Relaxed structures: HfZrTi2O8

Biaxial strain was applied to HfZrTi2O8 in the (100) plane. Positive strain is tensile. Indices refer to the conventional cell of the ordered crystal (C222). On the tetragonal axes of the simpler crystal in which Zr and Hf aren't told apart, (100) is of the type {110}. The atoms and the rest of the lattice relaxed, so that the only stress is the imposed one.

HfZrTi2O8 (C222), relaxed in vdW-DF (SIESTA):
{"group": "C222", "cell": {"a": 5.591, "b": 10.29, "c": 5.591}, "sites": [["Hf", "2c", 0, 0.5, 0.5], ["O", "4g", 0, 0.2136, 0], ["O", "4h", 0, 0.2879, 0.5], ["O", "8l", 0.2494, 0.4449, 0.7488], ["Ti", "4k", 0.25, 0.25, 0.7497], ["Zr", "2a", 0, 0, 0]]}

HfZrTi2O8 (C222), -2% biaxial strain in the (100) plane, relaxed in r2SCAN (VASP):
{"group": "C222", "cell": {"a": 5.636, "b": 9.912, "c": 5.396}, "sites": [["Hf", "2c", 0, 0.5, 0.5], ["O", "4g", 0, 0.2166, 0], ["O", "4h", 0, 0.2852, 0.5], ["O", "8l", 0.2489, 0.4472, 0.7485], ["Ti", "4k", 0.25, 0.25, 0.7494], ["Zr", "2a", 0, 0, 0]]}

HfZrTi2O8 (C222), -2% biaxial strain in the (100) plane, relaxed in PBE (VASP):
{"group": "C222", "cell": {"a": 5.666, "b": 10.002, "c": 5.426}, "sites": [["Hf", "2c", 0, 0.5, 0.5], ["O", "4g", 0, 0.2159, 0], ["O", "4h", 0, 0.2858, 0.5], ["O", "8l", 0.2492, 0.4469, 0.7488], ["Ti", "4k", 0.25, 0.25, 0.7496], ["Zr", "2a", 0, 0, 0]]}

HfZrTi2O8 (C222), -2% biaxial strain in the (100) plane, relaxed in vdW-DF (SIESTA):
{"group": "C222", "cell": {"a": 5.719, "b": 10.085, "c": 5.479}, "sites": [["Hf", "2c", 0, 0.5, 0.5], ["O", "4g", 0, 0.216, 0], ["O", "4h", 0, 0.2855, 0.5], ["O", "8l", 0.2493, 0.4469, 0.7489], ["Ti", "4k", 0.25, 0.25, 0.7496], ["Zr", "2a", 0, 0, 0]]}

HfZrTi2O8 (C222), -1% biaxial strain in the (100) plane, relaxed in r2SCAN (VASP):
{"group": "C222", "cell": {"a": 5.571, "b": 10.013, "c": 5.451}, "sites": [["Hf", "2c", 0, 0.5, 0.5], ["O", "4g", 0, 0.2154, 0], ["O", "4h", 0, 0.2865, 0.5], ["O", "8l", 0.249, 0.4461, 0.7484], ["Ti", "4k", 0.25, 0.25, 0.7494], ["Zr", "2a", 0, 0, 0]]}

HfZrTi2O8 (C222), -1% biaxial strain in the (100) plane, relaxed in PBE (VASP):
{"group": "C222", "cell": {"a": 5.601, "b": 10.104, "c": 5.482}, "sites": [["Hf", "2c", 0, 0.5, 0.5], ["O", "4g", 0, 0.2146, 0], ["O", "4h", 0, 0.287, 0.5], ["O", "8l", 0.2493, 0.4458, 0.7488], ["Ti", "4k", 0.25, 0.25, 0.7496], ["Zr", "2a", 0, 0, 0]]}

HfZrTi2O8 (C222), -1% biaxial strain in the (100) plane, relaxed in vdW-DF (SIESTA):
{"group": "C222", "cell": {"a": 5.655, "b": 10.188, "c": 5.535}, "sites": [["Hf", "2c", 0, 0.5, 0.5], ["O", "4g", 0, 0.2148, 0], ["O", "4h", 0, 0.2866, 0.5], ["O", "8l", 0.2493, 0.4459, 0.7489], ["Ti", "4k", 0.25, 0.25, 0.7497], ["Zr", "2a", 0, 0, 0]]}

HfZrTi2O8 (C222), +1% biaxial strain in the (100) plane, relaxed in r2SCAN (VASP):
{"group": "C222", "cell": {"a": 5.442, "b": 10.216, "c": 5.562}, "sites": [["Hf", "2c", 0, 0.5, 0.5], ["O", "4g", 0, 0.213, 0], ["O", "4h", 0, 0.289, 0.5], ["O", "8l", 0.2492, 0.4441, 0.7482], ["Ti", "4k", 0.25, 0.25, 0.7494], ["Zr", "2a", 0, 0, 0]]}

HfZrTi2O8 (C222), +1% biaxial strain in the (100) plane, relaxed in PBE (VASP):
{"group": "C222", "cell": {"a": 5.472, "b": 10.308, "c": 5.592}, "sites": [["Hf", "2c", 0, 0.5, 0.5], ["O", "4g", 0, 0.2123, 0], ["O", "4h", 0, 0.2895, 0.5], ["O", "8l", 0.2494, 0.4438, 0.7486], ["Ti", "4k", 0.25, 0.25, 0.7497], ["Zr", "2a", 0, 0, 0]]}

HfZrTi2O8 (C222), +1% biaxial strain in the (100) plane, relaxed in vdW-DF (SIESTA):
{"group": "C222", "cell": {"a": 5.526, "b": 10.394, "c": 5.647}, "sites": [["Hf", "2c", 0, 0.5, 0.5], ["O", "4g", 0, 0.2125, 0], ["O", "4h", 0, 0.2892, 0.5], ["O", "8l", 0.2495, 0.4439, 0.7488], ["Ti", "4k", 0.25, 0.25, 0.7497], ["Zr", "2a", 0, 0, 0]]}

HfZrTi2O8 (C222), +2% biaxial strain in the (100) plane, relaxed in r2SCAN (VASP):
{"group": "C222", "cell": {"a": 5.378, "b": 10.317, "c": 5.617}, "sites": [["Hf", "2c", 0, 0.5, 0.5], ["O", "4g", 0, 0.2118, 0], ["O", "4h", 0, 0.2902, 0.5], ["O", "8l", 0.2493, 0.4431, 0.7481], ["Ti", "4k", 0.25, 0.25, 0.7494], ["Zr", "2a", 0, 0, 0]]}

HfZrTi2O8 (C222), +2% biaxial strain in the (100) plane, relaxed in PBE (VASP):
{"group": "C222", "cell": {"a": 5.408, "b": 10.41, "c": 5.648}, "sites": [["Hf", "2c", 0, 0.5, 0.5], ["O", "4g", 0, 0.2111, 0], ["O", "4h", 0, 0.2907, 0.5], ["O", "8l", 0.2495, 0.4429, 0.7485], ["Ti", "4k", 0.25, 0.25, 0.7497], ["Zr", "2a", 0, 0, 0]]}

HfZrTi2O8 (C222), +2% biaxial strain in the (100) plane, relaxed in vdW-DF (SIESTA):
{"group": "C222", "cell": {"a": 5.461, "b": 10.497, "c": 5.703}, "sites": [["Hf", "2c", 0, 0.5, 0.5], ["O", "4g", 0, 0.2113, 0], ["O", "4h", 0, 0.2904, 0.5], ["O", "8l", 0.2496, 0.443, 0.7487], ["Ti", "4k", 0.25, 0.25, 0.7497], ["Zr", "2a", 0, 0, 0]]}

HfZrTi2O8 (C222), +2% biaxial strain in the (100) plane, other dimensions held, relaxed in r2SCAN (VASP):
{"group": "C222", "cell": {"a": 5.507, "b": 10.317, "c": 5.617}, "sites": [["Hf", "2c", 0, 0.5, 0.5], ["O", "4g", 0, 0.2116, 0], ["O", "4h", 0, 0.2902, 0.5], ["O", "8l", 0.249, 0.4436, 0.7481], ["Ti", "4k", 0.25, 0.25, 0.7493], ["Zr", "2a", 0, 0, 0]]}

HfZrTi2O8 (C222), +2% biaxial strain in the (100) plane, other dimensions held, relaxed in PBE (VASP):
{"group": "C222", "cell": {"a": 5.537, "b": 10.41, "c": 5.648}, "sites": [["Hf", "2c", 0, 0.5, 0.5], ["O", "4g", 0, 0.2109, 0], ["O", "4h", 0, 0.2908, 0.5], ["O", "8l", 0.2493, 0.4433, 0.7486], ["Ti", "4k", 0.25, 0.25, 0.7496], ["Zr", "2a", 0, 0, 0]]}

HfZrTi2O8 (C222), +2% biaxial strain in the (100) plane, other dimensions held, relaxed in vdW-DF (SIESTA):
{"group": "C222", "cell": {"a": 5.591, "b": 10.497, "c": 5.703}, "sites": [["Hf", "2c", 0, 0.5, 0.5], ["O", "4g", 0, 0.2111, 0], ["O", "4h", 0, 0.2905, 0.5], ["O", "8l", 0.2494, 0.4434, 0.7487], ["Ti", "4k", 0.25, 0.25, 0.7497], ["Zr", "2a", 0, 0, 0]]}
